Relaxed structures: AgSnCl3

In AgSnCl3, every Cl atom was replaced by F, Br or I. Each began in the structure of AgSnCl3, and the atoms and the lattice relaxed within its symmetry.

AgSnBr3 (P1), held on the lattice of AgSnCl3, relaxed in PBEsol:
5
Lattice="4.2316 -0.0411 -0.0739 0.039 5.6222 0.0327 0.5965 1.6216 6.3821" pbc="T T T"
Ag 0.021 0.036 0.047
Br 4.134 2.847 0.168
Br 2.137 5.735 1.634
Sn 1.953 2.772 2.286
Br 4.138 1.675 3.91
